Crystal record: AgAlCl3Br (P1)

AgAlCl3Br was modelled from AgGaCl3Br (P1) by replacing Ga by Al.

Method
We optimised the atoms and lattice with plane-wave r2SCAN in our DFT code. We then ran G0W0@HSE06 (VASP) on the result. For comparison we relaxed it with PBEsol (our DFT code).

Computing times, on virtual CPUs of a shared AMD EPYC server
Method | k-points | One run
r2SCAN (our DFT code) | 5×5×5 | 70 s on 1 CPU
PBEsol (our DFT code) | 5×5×5 | 42 s on 1 CPU
r2SCAN+D3(BJ)-ATM (our DFT code) | 5×5×5 | 48 s on 1 CPU
mTASK (VASP) | 5×5×5 | not given
HSE06 (our DFT code) | 3×3×3 | 43 s on 1 CPU
HISS+SOC (our DFT code) | 3×3×3 | 2.8 min on 2 CPUs
G0W0@HSE06 (VASP) | 2×2×2 | not given
evGW0@r2SCAN (VASP) | 2×2×2 | not given
G0W0+BSE (VASP) | 5×5×5 | not given
One run is the wall time to compute the 6-atom cell from scratch, at fixed geometry with those k-points, plus any analysis of its bands, orbitals and charges, which differs between methods. The time of a method with +BSE in its name includes its semilocal bands and screening, but not the run whose gap it borrows.

The G0W0@HSE06 gap is rough, as its basis and k-mesh aren't fully converged. The formation energy's elemental references include the Br2 molecule.

Structure
The crystal is triclinic (P1). Its primitive cell in fractional coordinates:
a, b, c = 5.852, 5.839, 6.529 Å; α, β, γ = 114.91°, 114.33°, 92.05°
Cl 0.165 0.6366 0.7411
Cl 0.3591 0.4355 0.2658
Cl 0.9012 0.8222 0.2649
Al 0.2438 0.7457 0.4956
Br 0.5738 0.1247 0.7325
Ag 0.9917 0.9996 0.9907

Al has 1 Br at 2.32 and 3 Cl at 2.15 Å; Ag has 1 Br at 2.67 and 3 Cl at 2.60 to 2.63 Å.

Stability
At 0 K, r2SCAN finds no imaginary vibration at the zone centre.

Properties
Property | r2SCAN | G0W0@HSE06 | PBEsol
Band gap (eV) | 4.02 | 6.46 | 3.42
Formation energy (eV/atom) | −1.356 | n/a | −1.158
Volume per atom (Å³) | 29.73 | n/a | 29.16
Mean static permittivity | 4.8 | n/a | 4.9
Bulk modulus (GPa) | n/a | n/a | 6
Harmonic-mean electron mass (m_e) | 0.457 | n/a | 0.432

In r2SCAN the gap is indirect; the valence edge is mainly Ag d, Br p and Cl p; the conduction edge is mainly Ag s. The self-consistent evGW0@r2SCAN in the program VASP gives a band gap of 6.46 eV. mTASK in the program VASP disagrees on the harmonic-mean electron mass, giving 0.714 m_e. Local-orbital LDA in the program CP2K disagrees on the volume per atom, giving 25.62 Å³. Excitons were added by the Bethe-Salpeter equation (G0W0+BSE, in VASP), on r2SCAN bands moved rigidly to the gap of G0W0@HSE06. In tests, such excitons' binding energies lay 10 to 90% above those of published calculations. The ions are held still. In a polar crystal their screening weakens the real binding, at times severalfold if it is well under 1 eV. The equation's k-mesh and limited bands can put its refractive index 5% off, or 10% near the absorption edge. Too narrow a borrowed gap puts the excitons too low by as much, and an index too high. In G0W0+BSE, the lowest direct exciton's binding energy is 1.55 eV, the lowest bright exciton's energy is 5.06 eV and the mean refractive index at 589 nm is 1.71. The binding energy counts from the smallest direct gap, and that exciton is bright.